Magnetic moments of Sr3PrMn4O12 (Amm2)

The starting structure is Materials Project mp-1218481.

VASP relaxed the atoms and the lattice in PBE+U, with PBE PAW potentials (O, Mn_pv, Sr_sv, Pr_3), a 520 eV cutoff, Gaussian smearing of 0.05 eV, U = 3.9 eV on Mn d and 3×4×4 k-points along the computed cell's own vectors. r2SCAN was run once at that geometry, with no U, from the same starting spins. The spins are collinear and spin–orbit coupling is left out, so no moment has an orbital part. An atom's moment is the part within a sphere round it, so the atoms' moments needn't add up to the cell's. In a test, such moments on V to Ni lay typically 0.2 to 0.4 μB from measured ordered moments. In a test, a search of spin orders like the one below ended with antiparallel spins for three in four known antiferromagnets, and with parallel ones for seven in eight ferromagnets.

Computing times, on virtual CPUs of a shared server
Method | k-points | Work | Runs | Total CPU time
PBE+U (VASP) | 3×4×4 | 1 cell of 20 atoms, relaxed | 5 | 83 min
r2SCAN (VASP) | 3×4×4 | 1 cell of 20 atoms, fixed geometry | 1 | 25 min
A total includes any relaxation, mostly from another method's geometry, and further runs for band edges, spin states, other properties or references, whose cells and meshes can differ.

The 4f electrons of Pr are frozen in the core, as in Pr³⁺, so no computed moment includes theirs. By Hund's rules the free ion has 3.2 μB, from spin and orbit together, and a crystal's field can lower that. In a metal, r2SCAN tends to overstate moments. The PBE+U formation energy is against the pure elements, each relaxed by the same method but with no U on Mn. It includes the fitted corrections of Wang et al. (2021) that the Materials Project uses: −0.687 eV for each O and −1.668 eV for each Mn. In a test on known compounds, such values lay typically 0.05 eV per atom from measured enthalpies, and over 0.18 in one case of ten. It doesn't show whether the crystal is stable against other compounds.

The crystal is orthorhombic, Amm2 (No. 38), with a = 7.726 Å, b = 7.708 Å, c = 7.886 Å. These and the sites are of the conventional cell, and the computed one has 20 atoms.

Element | Site | Position | Spin moment in PBE+U, without the 4f electrons of Pr (μB) | Spin moment in r2SCAN, without the 4f electrons of Pr (μB)
O | 8f | 0.2589, 0.2564, 0.4999 | −0.07 | 0.00
O | 4d | 0, 0.2861, 0.2481 | −0.06 | 0.02
O | 4e | 1/2, 0.2100, 0.2441 | −0.09 | −0.01
O | 4c | 0.2936, 0, 0.7561 | −0.08 | −0.01
O | 4c | 0.2175, 0, 0.2510 | −0.07 | 0.01
Mn | 8f | 0.2493, 0.2502, 0.2502 | 3.40 | 3.14
Sr | 2a | 0, 0, 0.4972 | 0.01 | 0.00
Sr | 2b | 1/2, 0, 0.4993 | 0.01 | 0.00
Sr | 2a | 0, 0, 0.0011 | 0.01 | 0.00
Pr | 2b | 1/2, 0, 0.0037 | 0.02 | 0.02

Property | Method and value
Net spin moment of the 20-atom cell, without the 4f electrons of Pr | PBE+U gives 13.00 μB, r2SCAN gives 12.99 μB
Formation energy | PBE+U gives −2.610 eV/atom
Volume | PBE+U gives 11.74 Å³ per atom

In PBE+U the state given has parallel spins, and no gap or one of under 0.1 eV. Its spins started with sizes of 5 μB on Mn. The crystal was first relaxed from a start with parallel spins, and two other patterns of signs were then tried at that geometry. The first state is the one given. The nearest other had antiparallel spins that cancel, and lay 34 meV per atom of Mn above it. An order that wasn't tried may lie lower. The relaxation kept the symmetry of the atoms and their starting spins. Any distortions of under 0.02 Å were then averaged out.